Relaxed structures: CsInHf2O6

In CsInHf2O6, every Hf atom was replaced by Ti, Zr or Sn. Each began in the structure of CsInHf2O6, and the atoms and the lattice relaxed within its symmetry.

CsInTi2O6 (P4/mmm), held on the lattice of CsInHf2O6, relaxed in PBE (VASP):
{"group": "P4/mmm", "cell": {"a": 4.177, "c": 8.184}, "sites": [["Cs", "1b", 0, 0, 0.5], ["In", "1a", 0, 0, 0], ["O", "1c", 0.5, 0.5, 0], ["O", "1d", 0.5, 0.5, 0.5], ["O", "4i", 0, 0.5, 0.2009], ["Ti", "2h", 0.5, 0.5, 0.2303]]}
